Computed properties of Cd3Zn2Se3TeS (Cm)

This crystal was built from Cd3Zn2Se3Te2 (Cm; itself made from CdSe by substitution) by replacing 50% of the Te by S in an ordered pattern.

We optimised the atoms and lattice with plane-wave HSE06 in VASP, keeping the symmetry. For comparison we relaxed it with r2SCAN (VASP) and the machine-learned potential PET-OMat-S.

Computing times, on virtual CPUs of a shared Intel Xeon server
Method | k-points | One run
HSE06 (VASP) | 3×2×3 | 5.2 min on 8 CPUs
r2SCAN (VASP) | 6×5×6 | 3.1 min on 8 CPUs
v2-sregTM (VASP) | 6×5×6 | 2.8 min on 8 CPUs
revPBE0 (VASP) | 3×3×3 | 3.6 min on 16 CPUs
PET-OMat-S | n/a | under 1 s on 1 CPU
One run is the wall time to compute the 10-atom cell from scratch, at fixed geometry with those k-points, plus any analysis of its bands, orbitals and charges, which differs between methods. Semilocal runs correct the energies, forces and stresses of HSE06 (VASP) for a coarse k-mesh, and a single run's time leaves them out.

Spin-orbit coupling is left out of the properties listed below, though the crystal holds Te. The formation energy's elemental references include the S8 molecule. The HSE06 k-mesh is coarse, which can put its gap about 0.1 eV off.

Monoclinic, Cm (No. 8), with a = 22.265 Å, b = 4.215 Å, c = 5.931 Å, β = 105.4°
Zn 2a (0.9898, 0, 0.008), 2a (0.4077, 0, 0.405)
Se 2a (0.9060, 0, 0.637), 2a (0.3111, 0, 0.079), 2a (0.7011, 0, 0.469)
Cd 2a (0.8062, 0, 0.806), 2a (0.2067, 0, 0.209), 2a (0.5894, 0, 0.555)
S 2a (0.4895, 0, 0.218)
Te 2a (0.0925, 0, 0.864)

Property | HSE06 | r2SCAN | PET-OMat-S
Band gap (eV) | 1.31 | 0.84 | n/a
Formation energy (eV/atom) | −0.732 | −0.727 | −0.601
Volume per atom (Å³) | 26.83 | 26.59 | 27.55
Bulk modulus (GPa) | n/a | n/a | 46

In HSE06 the gap is nearly direct; the conduction edge is mainly Cd s, Se s and Zn s. revPBE0 typically makes a semiconductor's gap 0.6 eV too wide. The hybrid revPBE0 in the program VASP disagrees on the band gap, giving 2.03 eV. PBEsol in the program VASP disagrees on the band gap, giving 0.33 eV.

At 0 K, PET-OMat-S finds no imaginary vibration in a supercell of 80 atoms. Its HSE06 energy of mixing from Cd3Zn2Se3Te2 and Cd3Zn2Se3S2 in the Cm structure is +12 meV/atom.